Relaxed structures: Sn2PbSi

The amount of In in Sn2PbSi was varied, by putting it in place of one Sn atom (next to 2 Pb and 2 Sn) in cells of 32, 16 and 8 atoms. In each cell the atoms and the lattice relaxed.

In substituting for Sn (next to 2 Pb and 2 Sn) in Sn2PbSi (Pmm2), 6.25% In, relaxed in PBE (VASP):
{"group": "Fmm2", "cell": {"a": 17.93, "b": 18.306, "c": 13.153}, "sites": [["In", "4a", 0, 0, 0.9844], ["Pb", "8d", 0.1168, 0, 0.1385], ["Pb", "8d", 0.126, 0, 0.6368], ["Pb", "16e", 0.1259, 0.2485, 0.1365], ["Si", "16e", 0.1251, 0.1262, 0.7518], ["Si", "16e", 0.1254, 0.1243, 0.2548], ["Sn", "4a", 0, 0, 0.4949], ["Sn", "8b", 0.25, 0.25, 0.4938], ["Sn", "8c", 0, 0.1258, 0.3663], ["Sn", "8c", 0, 0.1264, 0.8625], ["Sn", "8c", 0, 0.2492, 0.9963], ["Sn", "8d", 0.2455, 0, 0.9983], ["Sn", "16e", 0.2492, 0.1241, 0.8658]]}

In substituting for Sn (next to 2 Pb and 2 Sn) in Sn2PbSi (Pmm2), 12.5% In, relaxed in PBE (VASP):
16
Lattice="0 0 8.8059 0 -9.1887 0 6.6615 -4.5944 -4.4029" pbc="T T T"
Pb 4.832 -4.594 -2.365
Pb 4.793 -9.189 -2.198
In 0.253 -9.189 0
Sn 1.817 -6.862 0
Sn 0.086 -4.594 0
Sn 6.628 -4.594 0
Sn 1.817 -2.327 0
Pb 4.793 -9.189 2.198
Si 3.289 -6.863 2.21
Si 3.289 -2.325 2.21
Pb 4.832 -4.594 2.365
Sn 1.762 -6.938 4.403
Sn 0.098 -4.594 4.403
Sn 1.762 -2.251 4.403
Si 3.289 -6.863 6.596
Si 3.289 -2.325 6.596

In substituting for Sn (next to 2 Pb and 2 Sn) in Sn2PbSi (Pmm2), 25% In, relaxed in PBE (VASP):
8
Lattice="0 4.6235 -4.2576 0 -4.6235 -4.2576 -6.8398 0 4.2576" pbc="T T T"
Pb -1.944 0 -6.449
In -6.636 0 -4.258
Si -3.462 -2.312 -2.129
Pb -1.944 0 -2.066
Si -3.462 2.312 -2.129
Sn -5.01 -2.301 0
Sn -6.73 0 0
Sn -5.01 2.301 0
